Relaxed structures: LaInO3

The amount of P in LaInO3 was varied, by putting it in place of one O atom (4-fold site) in cells of 40 and 20 atoms. In each cell the atoms and the lattice relaxed.

P substituting for O (4-fold site) in LaInO3 (Pnma), 4.17% P, spin-polarized, relaxed in PBE (VASP):
40
Lattice="-5.9607 0 -5.7645 6.0679 0 -5.8757 0 -8.554 0" pbc="T T T"
O -0.251 -2.138 -9.551
La 2.813 -6.415 -8.929
In 0.133 -4.089 -8.821
In 0.133 -0.188 -8.821
La -2.634 -2.138 -8.612
P 0.02 -6.415 -8.072
O 1.897 -3.648 -7.593
O 1.897 -0.629 -7.593
O -4.125 -3.682 -7.537
O -4.125 -0.595 -7.537
O -1.186 -3.591 -7.004
O -1.186 -0.686 -7.004
O 3.358 -6.415 -6.63
O -2.687 -6.415 -6.389
La -5.578 -2.138 -5.951
In 3.045 -8.549 -5.863
In 3.045 -4.282 -5.863
La 0.362 -2.138 -5.9
In -2.915 -4.234 -5.808
In -2.915 -0.043 -5.808
La 5.761 -6.415 -5.739
La -0.338 -6.415 -5.322
O 2.739 -2.138 -5.158
O -3.245 -2.138 -5.041
O -4.738 -8.067 -4.716
O -4.738 -4.764 -4.716
O 1.261 -8.017 -4.618
O 1.261 -4.814 -4.618
O 4.222 -7.991 -4.149
O 4.222 -4.84 -4.149
O -1.755 -8.004 -4.004
O -1.755 -4.827 -4.004
O -0.244 -2.138 -3.572
La 2.777 -6.415 -2.984
In 0.062 -4.252 -2.856
In 0.062 -0.025 -2.856
La -2.613 -2.138 -2.737
O 0.334 -6.415 -2.239
O -1.185 -3.71 -1.145
O -1.185 -0.567 -1.145
